Crystal record: La2Ru2Al (Immm)

The starting structure is a calculated one from the Alexandria database (agm002252626).

We optimised the atoms and lattice with plane-wave r2SCAN in our DFT code, keeping the symmetry. We then ran the hybrid HSE06 (our DFT code) on the result. For comparison we relaxed it with PBEsol (our DFT code).

Computing times, on virtual CPUs of a shared AMD EPYC server
Method | k-points | One run
r2SCAN (our DFT code) | 11×11×11 | 2 min on 1 CPU
r2SCAN (VASP) | 11×11×11 | not given
PBEsol (our DFT code) | 11×11×11 | 76 s on 1 CPU
MVS (VASP) | 11×11×11 | not given
r2SCAN+SOC (our DFT code) | 11×11×11 | 2.2 min on 2 CPUs
HSE06 (our DFT code) | 10×10×10 | 50 s on 12 CPUs
PBEsol+DMFT (w2dynamics) | 10×10×10 | not given
One run is the wall time to compute the 5-atom cell from scratch, at fixed geometry with those k-points, plus any analysis of its bands, orbitals and charges, which differs between methods. DMFT's k-points and times are for primitive cells, which can have fewer atoms, and one run covers its bands and all the iterations of its loop.

HSE06 tends to make a metal's bands too wide and its moments too large, so a GGA is often nearer to measurement. The density of states is a broadened average over interpolated bands, and can be 20% or more from the value at the Fermi level itself.

Orthorhombic, Immm (No. 71), with a = 4.009 Å, b = 6.136 Å, c = 8.913 Å
Al 2b (1/2, 0, 0)
Ru 4g (0, 0.252, 0)
La 4i (0, 0, 0.304)

Property | r2SCAN | HSE06 | PBEsol
Formation energy (eV/atom) | −0.405 | n/a | −0.336
Volume per atom (Å³) | 21.92 | n/a | 21.14
Density of states at E_F (states/eV per atom) | 0.58 | 0.46 | 0.65
Highest phonon at Γ (cm⁻¹) | n/a | n/a | 343

It has no band gap in r2SCAN, and the states at the Fermi level are mainly Ru d and La d. It has none in HSE06 either. The machine-learned potential SevenNet-0 has no result, as it relaxes the parent to another structure. Dynamical mean-field theory (PBEsol+DMFT in w2dynamics; U = 4.7 eV and J = 0.62 eV on Ru d; no 4f states) describes the paramagnet at 600 K. Such results depend on U and J. The paramagnet is a Fermi liquid. It has a mass enhancement of 1.1 and no large unscreened d moment.

At 0 K, PBEsol finds almost no stiffness against one strain.